Relaxed structures: CsBrF6

A uniaxial stress strained CsBrF6 along [0001]. Positive strain is tensile. Indices refer to the conventional cell of the ordered crystal (R-3m). The atoms and the rest of the lattice relaxed, so that the only stress is the imposed one.

CsBrF6 (R-3m), relaxed in PBEsol (Quantum ESPRESSO):
{"group": "R-3m", "cell": {"a": 5.802, "c": 15.83}, "sites": [["Br", "3b", 0, 0, 0.5], ["Cs", "3a", 0, 0, 0], ["F", "18h", 0.0269, 0.5135, 0.0975]]}

CsBrF6 (R-3m), -3% uniaxial strain along [0001], relaxed in HSE06 (VASP):
{"group": "R-3m", "cell": {"a": 5.915, "c": 15.565}, "sites": [["Br", "3b", 0, 0, 0.5], ["Cs", "3a", 0, 0, 0], ["F", "18h", 0.0361, 0.5181, 0.0977]]}

CsBrF6 (R-3m), -3% uniaxial strain along [0001], relaxed in PBEsol (Quantum ESPRESSO):
{"group": "R-3m", "cell": {"a": 5.854, "c": 15.36}, "sites": [["Br", "3b", 0, 0, 0.5], ["Cs", "3a", 0, 0, 0], ["F", "18h", 0.0287, 0.5143, 0.0958]]}

CsBrF6 (R-3m), -3% uniaxial strain along [0001], relaxed in r2SCAN (VASP):
{"group": "R-3m", "cell": {"a": 5.787, "c": 15.054}, "sites": [["Br", "3b", 0, 0, 0.5], ["Cs", "3a", 0, 0, 0], ["F", "18h", 0.0252, 0.5126, 0.0952]]}

CsBrF6 (R-3m), -1.5% uniaxial strain along [0001], relaxed in HSE06 (VASP):
{"group": "R-3m", "cell": {"a": 5.887, "c": 15.806}, "sites": [["Br", "3b", 0, 0, 0.5], ["Cs", "3a", 0, 0, 0], ["F", "18h", 0.035, 0.5175, 0.0986]]}

CsBrF6 (R-3m), -1.5% uniaxial strain along [0001], relaxed in PBEsol (Quantum ESPRESSO):
{"group": "R-3m", "cell": {"a": 5.829, "c": 15.597}, "sites": [["Br", "3b", 0, 0, 0.5], ["Cs", "3a", 0, 0, 0], ["F", "18h", 0.0278, 0.5139, 0.0967]]}

CsBrF6 (R-3m), -1.5% uniaxial strain along [0001], relaxed in r2SCAN (VASP):
{"group": "R-3m", "cell": {"a": 5.762, "c": 15.287}, "sites": [["Br", "3b", 0, 0, 0.5], ["Cs", "3a", 0, 0, 0], ["F", "18h", 0.0244, 0.5122, 0.096]]}

CsBrF6 (R-3m), +1.5% uniaxial strain along [0001], relaxed in HSE06 (VASP):
{"group": "R-3m", "cell": {"a": 5.834, "c": 16.287}, "sites": [["Br", "3b", 0, 0, 0.5], ["Cs", "3a", 0, 0, 0], ["F", "18h", 0.0333, 0.5166, 0.1002]]}

CsBrF6 (R-3m), +1.5% uniaxial strain along [0001], relaxed in PBEsol (Quantum ESPRESSO):
{"group": "R-3m", "cell": {"a": 5.78, "c": 16.072}, "sites": [["Br", "3b", 0, 0, 0.5], ["Cs", "3a", 0, 0, 0], ["F", "18h", 0.0262, 0.5131, 0.0983]]}

CsBrF6 (R-3m), +1.5% uniaxial strain along [0001], relaxed in r2SCAN (VASP):
{"group": "R-3m", "cell": {"a": 5.71, "c": 15.752}, "sites": [["Br", "3b", 0, 0, 0.5], ["Cs", "3a", 0, 0, 0], ["F", "18h", 0.0226, 0.5113, 0.0976]]}

CsBrF6 (R-3m), +3% uniaxial strain along [0001], relaxed in HSE06 (VASP):
{"group": "R-3m", "cell": {"a": 5.812, "c": 16.528}, "sites": [["Br", "3b", 0, 0, 0.5], ["Cs", "3a", 0, 0, 0], ["F", "18h", 0.0324, 0.5162, 0.101]]}

CsBrF6 (R-3m), +3% uniaxial strain along [0001], relaxed in PBEsol (Quantum ESPRESSO):
{"group": "R-3m", "cell": {"a": 5.76, "c": 16.31}, "sites": [["Br", "3b", 0, 0, 0.5], ["Cs", "3a", 0, 0, 0], ["F", "18h", 0.0255, 0.5128, 0.0991]]}

CsBrF6 (R-3m), +3% uniaxial strain along [0001], relaxed in r2SCAN (VASP):
{"group": "R-3m", "cell": {"a": 5.686, "c": 15.985}, "sites": [["Br", "3b", 0, 0, 0.5], ["Cs", "3a", 0, 0, 0], ["F", "18h", 0.0218, 0.5109, 0.0983]]}

CsBrF6 (R-3m), +3% uniaxial strain along [0001], other dimensions held, relaxed in HSE06 (VASP):
{"group": "R-3m", "cell": {"a": 5.866, "c": 16.528}, "sites": [["Br", "3b", 0, 0, 0.5], ["Cs", "3a", 0, 0, 0], ["F", "18h", 0.035, 0.5175, 0.101]]}

CsBrF6 (R-3m), +3% uniaxial strain along [0001], other dimensions held, relaxed in PBEsol (Quantum ESPRESSO):
{"group": "R-3m", "cell": {"a": 5.804, "c": 16.31}, "sites": [["Br", "3b", 0, 0, 0.5], ["Cs", "3a", 0, 0, 0], ["F", "18h", 0.0277, 0.5139, 0.0991]]}

CsBrF6 (R-3m), +3% uniaxial strain along [0001], other dimensions held, relaxed in r2SCAN (VASP):
{"group": "R-3m", "cell": {"a": 5.735, "c": 15.985}, "sites": [["Br", "3b", 0, 0, 0.5], ["Cs", "3a", 0, 0, 0], ["F", "18h", 0.0243, 0.5121, 0.0984]]}
